Relaxed structures: Lu2Si2O7

In Lu2Si2O7, one Si atom in 6 was replaced by Mo, Pt or Au. All runs used one cell of 33 atoms, in which the atoms and the lattice relaxed.

Mo substituting for Si in Lu2Si2O7 (C2/m), 1 in 6, spin-polarized, relaxed in HSE06:
33
Lattice="5.7473 0 4.7283 4.3535 -4.4756 -4.7554 4.3535 4.4756 -4.7554" pbc="T T T"
Mo 10.136 0 -7.624
O 8.244 0 -7.091
Si 6.689 0 -6.73
O 6.334 -1.336 -5.856
O 6.334 1.336 -5.856
O 10.649 0 -5.839
Lu 7.733 -2.684 -4.88
Lu 7.733 2.684 -4.88
O 5.812 -2.868 -3.826
O 5.812 2.868 -3.826
O 9.068 -1.352 -3.715
O 9.068 1.352 -3.715
O 4.817 0 -3.37
O 11.588 0 -3.386
Si 8.775 0 -2.837
O 7.21 0 -2.431
Si 5.659 0 -1.974
O 9.563 0 -1.413
O 2.762 0 -1.346
O 8.746 -3.13 -1.045
O 5.389 -1.334 -1.05
O 5.389 1.334 -1.05
O 8.746 3.13 -1.045
Lu 10.076 -1.659 -0.06
Lu 10.076 1.659 -0.06
Lu 6.741 -2.745 0.102
Lu 6.741 2.745 0.102
O 8.105 -1.332 1.056
O 8.105 1.332 1.056
O 3.635 0 1.452
Si 7.76 0 1.936
O 6.137 0 2.208
Si 4.611 0 2.809

Mo substituting for Si in Lu2Si2O7 (C2/m), 1 in 6, spin-polarized, relaxed in PBEsol:
33
Lattice="5.7295 0 4.7278 4.3365 -4.4451 -4.7506 4.3365 4.4451 -4.7506" pbc="T T T"
Mo 10.105 0 -7.615
O 8.215 0 -7.095
Si 6.651 0 -6.728
O 6.302 -1.344 -5.848
O 10.602 0 -5.825
O 6.302 1.344 -5.848
Lu 7.704 -2.666 -4.865
Lu 7.704 2.666 -4.865
O 5.795 -2.825 -3.809
O 5.795 2.825 -3.809
O 9.046 -1.363 -3.71
O 9.046 1.363 -3.71
O 4.779 0 -3.377
O 11.524 0 -3.39
Si 8.759 0 -2.831
O 7.185 0 -2.434
Si 5.628 0 -1.974
O 9.547 0 -1.396
O 2.775 0 -1.331
O 8.699 -3.093 -1.038
O 5.364 -1.34 -1.044
O 5.364 1.34 -1.044
O 8.699 3.093 -1.038
Lu 10.038 -1.655 -0.055
Lu 10.038 1.655 -0.055
Lu 6.716 -2.717 0.096
Lu 6.716 2.717 0.096
O 8.091 -1.34 1.056
O 8.091 1.34 1.056
O 3.623 0 1.436
Si 7.753 0 1.942
O 6.124 0 2.213
Si 4.59 0 2.808

Mo substituting for Si in Lu2Si2O7 (C2/m), 1 in 6, spin-polarized, relaxed in r2SCAN:
33
Lattice="5.7487 0 4.7253 4.353 -4.4503 -4.7505 4.353 4.4503 -4.7505" pbc="T T T"
Mo 10.135 0 -7.61
O 8.24 0 -7.065
Si 6.678 0 -6.725
O 6.32 -1.338 -5.855
O 6.32 1.338 -5.855
O 10.64 0 -5.819
Lu 7.736 -2.663 -4.875
Lu 7.736 2.663 -4.875
O 5.821 -2.831 -3.813
O 5.821 2.831 -3.813
O 9.075 -1.354 -3.706
O 9.075 1.354 -3.706
O 4.812 0 -3.372
O 11.588 0 -3.389
Si 8.778 0 -2.829
O 7.21 0 -2.434
Si 5.658 0 -1.979
O 9.564 0 -1.404
O 2.767 0 -1.336
O 5.388 -1.333 -1.052
O 5.388 1.333 -1.052
O 8.738 -3.106 -1.048
O 8.738 3.106 -1.048
Lu 10.073 -1.657 -0.058
Lu 10.073 1.657 -0.058
Lu 6.74 -2.72 0.101
Lu 6.74 2.72 0.101
O 8.116 -1.332 1.061
O 8.116 1.332 1.061
O 3.645 0 1.437
Si 7.768 0 1.941
O 6.144 0 2.206
Si 4.613 0 2.797

Pt substituting for Si in Lu2Si2O7 (C2/m), 1 in 6, relaxed in HSE06:
33
Lattice="5.7027 0.0185 4.8146 4.301 -4.4474 -4.8358 4.305 4.4194 -4.8068" pbc="T T T"
Pt 10.073 -0.094 -7.589
O 8.232 -0.474 -7.052
Si 6.676 -0.09 -6.802
O 6.175 -1.367 -5.907
O 6.415 1.261 -5.93
O 10.424 0.037 -5.767
Lu 7.616 -2.647 -4.976
Lu 7.626 2.695 -4.933
O 5.627 3.15 -4.271
O 5.628 -3.141 -4.123
O 8.947 -1.338 -3.708
O 8.959 1.384 -3.688
O 4.799 0.023 -3.42
O 11.575 0.015 -3.392
Si 8.681 0.018 -2.823
O 7.128 0.018 -2.403
Si 5.572 0.024 -1.981
O 2.824 0.044 -1.431
O 9.484 0.022 -1.406
O 5.309 -1.311 -1.061
O 8.602 -3.056 -1.035
O 5.329 1.345 -1.035
O 8.592 3.109 -1.039
Lu 9.954 -1.649 -0.013
Lu 9.969 1.685 -0.04
Lu 6.648 -2.672 0.156
Lu 6.648 2.74 0.172
O 8.015 -1.296 1.124
O 8.027 1.352 1.087
O 3.504 0.06 1.579
Si 7.689 0.043 1.998
O 6.052 0.054 2.264
Si 4.547 0.049 2.918

Pt substituting for Si in Lu2Si2O7 (C2/m), 1 in 6, relaxed in PBEsol:
33
Lattice="5.6825 0.0179 4.8059 4.2865 -4.4222 -4.8275 4.289 4.3919 -4.7976" pbc="T T T"
Pt 10.028 -0.094 -7.566
O 8.201 -0.541 -7.002
Si 6.638 -0.094 -6.789
O 6.126 -1.382 -5.904
O 6.391 1.264 -5.907
O 10.373 0.032 -5.744
Lu 7.597 -2.612 -4.974
Lu 7.597 2.685 -4.9
O 5.592 3.145 -4.288
O 5.616 -3.115 -4.138
O 8.934 -1.35 -3.705
O 8.937 1.394 -3.679
O 4.767 0.023 -3.429
O 11.529 0.021 -3.401
Si 8.664 0.014 -2.818
O 7.102 0.002 -2.405
Si 5.54 0.018 -1.979
O 2.851 0.047 -1.417
O 9.469 0.02 -1.394
O 5.279 -1.325 -1.057
O 8.553 -3.021 -1.029
O 5.316 1.344 -1.022
O 8.545 3.076 -1.04
Lu 9.914 -1.647 -0.006
Lu 9.932 1.677 -0.041
Lu 6.623 -2.645 0.145
Lu 6.629 2.714 0.16
O 7.994 -1.305 1.126
O 8.015 1.36 1.083
O 3.494 0.074 1.552
Si 7.681 0.045 2.003
O 6.038 0.062 2.263
Si 4.525 0.055 2.909

Pt substituting for Si in Lu2Si2O7 (C2/m), 1 in 6, relaxed in r2SCAN:
33
Lattice="5.7011 0.0184 4.8068 4.2996 -4.4289 -4.8277 4.3011 4.3955 -4.7959" pbc="T T T"
Pt 10.056 -0.106 -7.564
O 8.221 -0.554 -7.008
Si 6.667 -0.104 -6.789
O 6.143 -1.38 -5.907
O 6.428 1.248 -5.914
O 10.396 0.034 -5.735
Lu 7.619 -2.62 -4.976
Lu 7.623 2.685 -4.908
O 5.614 3.137 -4.288
O 5.63 -3.115 -4.12
O 8.954 -1.341 -3.697
O 8.963 1.388 -3.67
O 4.795 0.025 -3.42
O 11.583 0.017 -3.394
Si 8.682 0.016 -2.813
O 7.127 0.009 -2.402
Si 5.57 0.021 -1.982
O 2.836 0.049 -1.422
O 9.485 0.021 -1.397
O 5.302 -1.316 -1.064
O 8.586 -3.034 -1.037
O 5.334 1.339 -1.03
O 8.573 3.09 -1.043
Lu 9.942 -1.648 -0.006
Lu 9.957 1.678 -0.039
Lu 6.644 -2.648 0.151
Lu 6.646 2.719 0.17
O 8.016 -1.295 1.131
O 8.032 1.352 1.089
O 3.514 0.071 1.558
Si 7.692 0.046 2.005
O 6.055 0.061 2.266
Si 4.544 0.055 2.904

Au substituting for Si in Lu2Si2O7 (C2/m), 1 in 6, spin-polarized, relaxed in HSE06:
33
Lattice="5.7094 -0.0002 4.6607 4.3959 -4.4695 -4.7694 4.4174 4.5179 -4.7949" pbc="T T T"
O 8.409 -1.039 -7.544
Si 7.062 -0.229 -6.922
O 7.491 1.151 -6.296
O 10.473 0.219 -5.918
O 6.423 -1.279 -5.832
Lu 7.941 2.726 -5.113
Lu 7.701 -2.68 -4.815
Lu 10.948 -1.563 -4.746
O 5.87 2.905 -4.557
O 5.778 -2.851 -3.796
O 9.008 -1.192 -3.673
O 9.199 1.525 -3.699
O 11.732 0.025 -3.478
O 4.862 0.103 -3.357
Au 5.896 4.04 -2.961
Si 8.805 0.206 -2.823
O 7.243 0.346 -2.416
Si 5.706 0.142 -1.961
O 2.783 0.109 -1.392
O 9.607 0.19 -1.396
O 8.75 -3.1 -1.069
O 5.533 -1.195 -1.052
O 8.55 3.19 -1.063
O 5.303 1.42 -1.016
Lu 10.066 -1.545 -0.112
Lu 6.755 -2.706 0.075
Lu 9.775 1.814 0.123
O 8.08 -1.219 0.979
O 7.794 1.408 1.039
O 3.477 -0.045 1.506
Si 7.613 0.043 1.907
O 6.002 -0.123 2.224
Si 4.506 -0.018 2.862

Au substituting for Si in Lu2Si2O7 (C2/m), 1 in 6, spin-polarized, relaxed in PBEsol:
33
Lattice="5.6874 0.0112 4.6394 4.3709 -4.4384 -4.7487 4.4126 4.5094 -4.7769" pbc="T T T"
O 8.359 -1.037 -7.54
Si 7.019 -0.213 -6.9
O 7.473 1.167 -6.265
O 10.438 0.269 -5.908
O 6.378 -1.271 -5.811
Lu 7.941 2.735 -5.088
Lu 7.642 -2.638 -4.758
Lu 10.89 -1.524 -4.759
Lu 4.369 -1.555 -4.73
O 5.856 2.878 -4.56
O 5.748 -2.832 -3.761
O 8.968 -1.165 -3.674
O 9.19 1.567 -3.685
O 11.654 0.061 -3.475
O 4.834 0.116 -3.349
Au 5.871 4.053 -2.986
Si 8.788 0.237 -2.811
O 7.221 0.406 -2.401
Si 5.68 0.166 -1.947
O 2.79 0.113 -1.362
O 9.596 0.202 -1.38
O 8.714 -3.059 -1.055
O 8.511 3.175 -1.06
O 5.522 -1.184 -1.039
O 5.259 1.439 -0.993
Lu 6.741 -2.667 0.072
Lu 9.729 1.807 0.114
O 8.077 -1.207 0.97
O 7.761 1.436 1.031
O 3.481 -0.041 1.472
Si 7.601 0.058 1.902
O 5.988 -0.138 2.216
Si 4.487 -0.015 2.851

Au substituting for Si in Lu2Si2O7 (C2/m), 1 in 6, spin-polarized, relaxed in r2SCAN:
33
Lattice="5.7034 0.0084 4.6428 4.3846 -4.4481 -4.7512 4.419 4.5082 -4.7759" pbc="T T T"
O 8.378 -1.047 -7.531
Si 7.045 -0.219 -6.897
O 7.505 1.156 -6.275
O 10.45 0.251 -5.897
O 6.402 -1.264 -5.807
Lu 7.953 2.731 -5.092
Lu 7.674 -2.651 -4.772
Lu 10.922 -1.539 -4.743
O 5.87 2.868 -4.56
O 5.762 -2.845 -3.768
O 8.989 -1.169 -3.663
O 9.205 1.55 -3.677
O 11.704 0.048 -3.466
O 4.854 0.109 -3.344
Au 5.886 4.037 -2.971
Si 8.799 0.229 -2.809
O 7.237 0.389 -2.404
Si 5.702 0.161 -1.951
O 2.785 0.116 -1.373
O 9.603 0.195 -1.384
O 8.738 -3.077 -1.065
O 8.532 3.183 -1.062
O 5.54 -1.178 -1.043
O 5.284 1.433 -1.004
Lu 10.071 -1.545 -0.096
Lu 6.754 -2.675 0.075
Lu 9.755 1.808 0.117
O 8.088 -1.209 0.98
O 7.776 1.418 1.034
O 3.494 -0.04 1.481
Si 7.611 0.051 1.906
O 6.004 -0.137 2.222
Si 4.505 -0.018 2.847
